Relaxed structures: La8As3PSe4

In La8As3PSe4, one Se atom in 8 (site 1 of 2) was replaced by S, Cl or Br. All runs used one cell of 32 atoms, in which the atoms and the lattice relaxed.

S substituting for Se (site 1 of 2) in La8As3PSe4 (R-3m), 1 in 8, relaxed in r2SCAN:
{"group": "R-3m", "cell": {"a": 8.651, "c": 42.607}, "sites": [["As", "18h", 0.0003, 0.5001, 0.7498], ["La", "6c", 0, 0, 0.1234], ["La", "6c", 0, 0, 0.3764], ["La", "18h", 0.0009, 0.5005, 0.6238], ["La", "18h", 0.0047, 0.5024, 0.8773], ["P", "6c", 0, 0, 0.2508], ["S", "3a", 0, 0, 0], ["Se", "3b", 0, 0, 0.5], ["Se", "9d", 0, 0.5, 0.5], ["Se", "9e", 0, 0.5, 0]]}

S substituting for Se (site 1 of 2) in La8As3PSe4 (R-3m), 1 in 8, relaxed in PBEsol:
{"group": "R-3m", "cell": {"a": 8.537, "c": 41.907}, "sites": [["As", "18h", 0.0003, 0.5001, 0.7498], ["La", "6c", 0, 0, 0.1238], ["La", "6c", 0, 0, 0.3761], ["La", "18h", 0.0011, 0.5006, 0.6242], ["La", "18h", 0.0049, 0.5024, 0.877], ["P", "6c", 0, 0, 0.2509], ["S", "3a", 0, 0, 0], ["Se", "3b", 0, 0, 0.5], ["Se", "9d", 0, 0.5, 0.5], ["Se", "9e", 0, 0.5, 0]]}

S substituting for Se (site 1 of 2) in La8As3PSe4 (R-3m), 1 in 8, relaxed in HSE06:
{"group": "R-3m", "cell": {"a": 8.611, "c": 42.49}, "sites": [["As", "18h", 0.0002, 0.5001, 0.7498], ["La", "6c", 0, 0, 0.1233], ["La", "6c", 0, 0, 0.3765], ["La", "18h", 0.0008, 0.5004, 0.6237], ["La", "18h", 0.005, 0.5025, 0.8774], ["P", "6c", 0, 0, 0.2508], ["S", "3a", 0, 0, 0], ["Se", "3b", 0, 0, 0.5], ["Se", "9d", 0, 0.5, 0.5], ["Se", "9e", 0, 0.5, 0]]}

Cl substituting for Se (site 1 of 2) in La8As3PSe4 (R-3m), 1 in 8, relaxed in r2SCAN:
{"group": "R-3m", "cell": {"a": 8.657, "c": 42.683}, "sites": [["As", "18h", 0.0009, 0.5004, 0.7496], ["Cl", "3a", 0, 0, 0], ["La", "6c", 0, 0, 0.1233], ["La", "6c", 0, 0, 0.3763], ["La", "18h", 0.0037, 0.5018, 0.8771], ["La", "18h", 0.0107, 0.5054, 0.3777], ["P", "6c", 0, 0, 0.2498], ["Se", "3b", 0, 0, 0.5], ["Se", "9d", 0, 0.5, 0.5], ["Se", "9e", 0, 0.5, 0]]}

Cl substituting for Se (site 1 of 2) in La8As3PSe4 (R-3m), 1 in 8, relaxed in PBEsol:
{"group": "R-3m", "cell": {"a": 8.543, "c": 41.945}, "sites": [["As", "18h", 0.0009, 0.5004, 0.7496], ["Cl", "3a", 0, 0, 0], ["La", "6c", 0, 0, 0.1237], ["La", "6c", 0, 0, 0.3759], ["La", "18h", 0.0039, 0.502, 0.8768], ["La", "18h", 0.0093, 0.5047, 0.3771], ["P", "6c", 0, 0, 0.25], ["Se", "3b", 0, 0, 0.5], ["Se", "9d", 0, 0.5, 0.5], ["Se", "9e", 0, 0.5, 0]]}

Cl substituting for Se (site 1 of 2) in La8As3PSe4 (R-3m), 1 in 8, relaxed in HSE06:
{"group": "R-3m", "cell": {"a": 8.62, "c": 42.575}, "sites": [["As", "18h", 0.0008, 0.5004, 0.7497], ["Cl", "3a", 0, 0, 0], ["La", "6c", 0, 0, 0.1231], ["La", "6c", 0, 0, 0.3764], ["La", "18h", 0.0037, 0.5019, 0.8772], ["La", "18h", 0.0121, 0.5061, 0.3779], ["P", "6c", 0, 0, 0.2496], ["Se", "3b", 0, 0, 0.5], ["Se", "9d", 0, 0.5, 0.5], ["Se", "9e", 0, 0.5, 0]]}

Br substituting for Se (site 1 of 2) in La8As3PSe4 (R-3m), 1 in 8, relaxed in r2SCAN:
{"group": "R-3m", "cell": {"a": 8.669, "c": 42.802}, "sites": [["As", "18h", 0.0006, 0.5003, 0.7498], ["Br", "3a", 0, 0, 0], ["La", "6c", 0, 0, 0.1233], ["La", "6c", 0, 0, 0.3765], ["La", "18h", 0.0031, 0.5016, 0.8769], ["La", "18h", 0.0141, 0.507, 0.3783], ["P", "6c", 0, 0, 0.249], ["Se", "3b", 0, 0, 0.5], ["Se", "9d", 0, 0.5, 0.5], ["Se", "9e", 0, 0.5, 0]]}

Br substituting for Se (site 1 of 2) in La8As3PSe4 (R-3m), 1 in 8, relaxed in PBEsol:
{"group": "R-3m", "cell": {"a": 8.555, "c": 42.056}, "sites": [["As", "18h", 0.0006, 0.5003, 0.7498], ["Br", "3a", 0, 0, 0], ["La", "6c", 0, 0, 0.1237], ["La", "6c", 0, 0, 0.3761], ["La", "18h", 0.0033, 0.5016, 0.8765], ["La", "18h", 0.0129, 0.5065, 0.3778], ["P", "6c", 0, 0, 0.2492], ["Se", "3b", 0, 0, 0.5], ["Se", "9d", 0, 0.5, 0.5], ["Se", "9e", 0, 0.5, 0]]}

Br substituting for Se (site 1 of 2) in La8As3PSe4 (R-3m), 1 in 8, relaxed in HSE06:
{"group": "R-3m", "cell": {"a": 8.631, "c": 42.691}, "sites": [["As", "18h", 0.0006, 0.5003, 0.7498], ["Br", "3a", 0, 0, 0], ["La", "6c", 0, 0, 0.1232], ["La", "6c", 0, 0, 0.3765], ["La", "18h", 0.0032, 0.5016, 0.877], ["La", "18h", 0.0151, 0.5075, 0.3785], ["P", "6c", 0, 0, 0.2488], ["Se", "3b", 0, 0, 0.5], ["Se", "9d", 0, 0.5, 0.5], ["Se", "9e", 0, 0.5, 0]]}
